Hexagonal Ti3In2Ga3 from first principles

Ti3In2Ga3 was built from Sc3In2Ga3 (P-6m2; itself made from InGa3 by substitution) by replacing Sc by Ti.

We optimised the atoms and lattice with plane-wave LDA in GPAW, keeping the symmetry. For comparison we relaxed it with the machine-learned potential PET-OMat-S.

Computing times, on virtual CPUs of a shared server
Method | k-points | One run
LDA (GPAW) | 8×8×9 | 2.2 min on 2 CPUs
PET-OMat-S | n/a | under 1 s on 1 CPU
One run is the wall time to compute the 8-atom cell from scratch, at fixed geometry with those k-points, plus any analysis of its bands, orbitals and charges, which differs between methods.

The density of states is a broadened average over interpolated bands, and can be 20% or more from the value at the Fermi level itself.

The crystal is hexagonal (P-6m2). Its primitive cell in POSCAR format:
Ti3In2Ga3
1.0
0 5.1796 2.9904
0 -5.1796 2.9904
4.4024 0 0
Ti Ga In
3 3 2
Direct
0.6852 0.8426 0
0.1574 0.8426 0
0.1574 0.3148 0
0.298 0.149 0.5
0.851 0.149 0.5
0.851 0.702 0.5
0.6667 0.3333 0
0.3333 0.6667 0.5

At 0 K, PET-OMat-S finds no imaginary vibration in a supercell of 64 atoms.

Formation energy (eV/atom): LDA gives −0.264, PET-OMat-S gives −0.192
Volume per atom (Å³): LDA gives 17.05, PET-OMat-S gives 18.60
Bulk modulus (GPa): PET-OMat-S gives 78
Density of states at E_F (states/eV per atom): LDA gives 0.74

It has no band gap in LDA, and the states at the Fermi level are mainly Ti d.